Relaxed structures: IrCo6

The amount of Mn in IrCo6 was varied, by putting it in place of one Ir atom in cells of 42 and 28 atoms. In each cell the atoms and the lattice relaxed.

Mn substituting for Ir in IrCo6 (P-6m2), 16.7% Mn, spin-polarized, relaxed in PBEsol (doubtful):
{"group": "P31m", "cell": {"a": 4.37, "c": 27.905}, "sites": [["Co", "1a", 0, 0, 0.1391], ["Co", "1a", 0, 0, 0.4313], ["Co", "1a", 0, 0, 0.5713], ["Co", "1a", 0, 0, 0.859], ["Co", "1a", 0, 0, 0.9989], ["Co", "2b", "1/3", "2/3", 0.1391], ["Co", "2b", "1/3", "2/3", 0.4314], ["Co", "2b", "1/3", "2/3", 0.5718], ["Co", "2b", "1/3", "2/3", 0.8585], ["Co", "2b", "1/3", "2/3", 0.9988], ["Co", "3c", 0, 0.6664, 0.5016], ["Co", "3c", 0, 0.6664, 0.9288], ["Co", "3c", 0, 0.6666, 0.2085], ["Co", "3c", 0, 0.6667, 0.0688], ["Co", "3c", 0, 0.6667, 0.362], ["Co", "3c", 0, 0.6701, 0.641], ["Co", "3c", 0, 0.6702, 0.7893], ["Ir", "1a", 0, 0, 0.2851], ["Ir", "2b", "1/3", "2/3", 0.2853], ["Ir", "2b", "1/3", "2/3", 0.7152], ["Mn", "1a", 0, 0, 0.7152]]}

Mn substituting for Ir in IrCo6 (P-6m2), 25% Mn, spin-polarized, relaxed in PBEsol (doubtful):
28
Lattice="2.5218 0 0 -1.2609 2.1839 0 0 0 55.6334" pbc="T T T"
Co 0 0 0.161
Co 0 1.456 2.122
Co 0 0 4.065
Co 0 1.456 6.024
Mn 0 0 7.923
Co 0 1.456 9.823
Co 0 0 11.782
Co 0 1.456 13.723
Co 0 0 15.689
Co 0 1.456 17.626
Ir 0 0 19.763
Co 0 1.456 21.899
Co 0 0 23.838
Co 0 1.456 25.799
Co 0 0 27.752
Co 0 1.456 29.706
Co 0 0 31.667
Co 0 1.456 33.607
Ir 0 0 35.741
Co 0 1.456 37.875
Co 0 0 39.815
Co 0 1.456 41.773
Co 0 0 43.731
Co 0 1.456 45.672
Ir 0 0 47.807
Co 0 1.456 49.942
Co 0 0 51.881
Co 0 1.456 53.845
